LaZn2Ge2 (P-3m1)

This crystal was modelled from LaGa2Ge2 (P-3m1) by replacing Ga by Zn.

We optimised the atoms and lattice with plane-wave r2SCAN in our DFT code, keeping the symmetry. For comparison we relaxed it with the hybrid HSE06 (our DFT code).

Computing times, on virtual CPUs of a shared AMD EPYC server
Method | k-points | One run
r2SCAN (our DFT code) | 10×10×6 | 44 s on 1 CPU
r2SCAN+SOC (our DFT code) | 10×10×6 | 83 s on 1 CPU
HSE06 (our DFT code) | 8×8×5 | 25 s on 4 CPUs
One run is the wall time to compute the 5-atom cell from scratch, at fixed geometry with those k-points, plus any analysis of its bands, orbitals and charges, which differs between methods.

A machine-learned potential finds that this structure, once disturbed, distorts and gains at least 30 meV per atom. The plasma energy is the unscreened one, from the bands' slopes on the Fermi surface, which was sampled on a fine grid of its own, and not on the k-mesh. It is not the plasmon's energy, which is shifted by transitions between bands. Among metals that have been measured, Drude fits to optical data mostly come within 10% of such values for simple and noble metals. They are up to about 40% lower for transition metals and their compounds, and lower still for strongly correlated ones. The mean over directions is a root mean square. The product ρλ of resistivity and mean free path follows from the Fermi surface alone, which was sampled on a fine grid of its own, and not on the k-mesh. It assumes one mean free path λ for all electrons, and gives neither ρ nor λ by itself. The smaller it is, the less resistivity a thin film's or wire's surfaces add. As a guide to real films it is rough: among metals that have been measured, fits to resistivity against thickness match it for some, and are larger for most, at times tenfold. The mean over directions is a harmonic one. HSE06 tends to make a metal's bands too wide and its moments too large, so a GGA is often nearer to measurement.

The crystal is trigonal, P-3m1 (No. 164), with a = 4.249 Å, c = 7.021 Å. Its sites are Zn 2d (1/3, 2/3, 0.362); Ge 2d (2/3, 1/3, 0.270); La 1a (0, 0, 0).

Property | r2SCAN | HSE06
Formation energy (eV/atom) | −0.449 | −0.433
Volume per atom (Å³) | 21.95 | 22.25
Drude plasma energy (mean over directions), in eV | 4.88 | n/a
Resistivity times mean free path, ρλ (mean over directions), in 10⁻¹⁶ Ω m² | 14.2 | n/a

It has no band gap in r2SCAN. It has none in HSE06 either.

At 0 K, PBEsol in our DFT code finds it unstable against strain, though PBEsol in the program VASP finds no imaginary vibration at the zone centre.